Crystal record: CrCoNi6 (I4/mmm)

This crystal was derived from CrPdNi6 (P4/mmm) by replacing Pd by Co.

How was it computed?
We optimised the atoms and lattice with plane-wave PBEsol in VASP, keeping the symmetry. We then ran r2SCAN (VASP) on the result. For comparison we relaxed it with the machine-learned potential PET-OMat-S.

Computing times, on virtual CPUs of a shared Intel Xeon server
Method | k-points | One run
PBEsol (VASP) | 7×7×7 | 3.1 min on 16 CPUs
r2SCAN (VASP) | 7×7×7 | 7.9 min on 16 CPUs
PET-OMat-S | n/a | under 1 s on 1 CPU
One run is the wall time to compute the 16-atom cell from scratch, at fixed geometry with those k-points, plus any analysis of its bands, orbitals and charges, which differs between methods.

Bulk CrCoNi6 was computed with one antiparallel order, which can lower its symmetry. At its relaxed geometry under PBEsol, the parallel order ends within 15 meV per magnetic atom, so the true order is left open.

Where are the atoms?
The crystal is tetragonal (I4/mmm). Its primitive cell in POSCAR format:
CrCoNi6
1.0
-3.4793 -3.4793 0
-3.4793 3.4793 0
-3.4793 0 -6.9552
Cr Ni Co
2 12 2
Direct
0 0 0
0.5 0.5 0
0.5 0 0
0.75 0.25 0.5
0.8758 0.3751 0.7491
0.1242 0.6249 0.2509
0.8758 0.8758 0.7491
0.1242 0.1242 0.2509
0 0.5 0
0.25 0.75 0.5
0.3751 0.8758 0.7491
0.6249 0.1242 0.2509
0.3751 0.3751 0.7491
0.6249 0.6249 0.2509
0.2486 0.2486 0.5029
0.7514 0.7514 0.4971

What is known of its stability?
At 0 K, PET-OMat-S finds no imaginary vibration in a supercell of 64 atoms. In PBEsol it is unstable against its elements.

What does the calculation predict?
Property | PBEsol | PET-OMat-S | r2SCAN
Formation energy (eV/atom) | 0.024 | 0.021 | n/a
Spin moment per atom (μB) | 0.44 | n/a | 0.60
Volume per atom (Å³) | 10.52 | 10.95 | n/a
Bulk modulus (GPa) | n/a | 182 | n/a

It has no band gap in PBEsol, and the states at the Fermi level are mainly Ni d and Co d.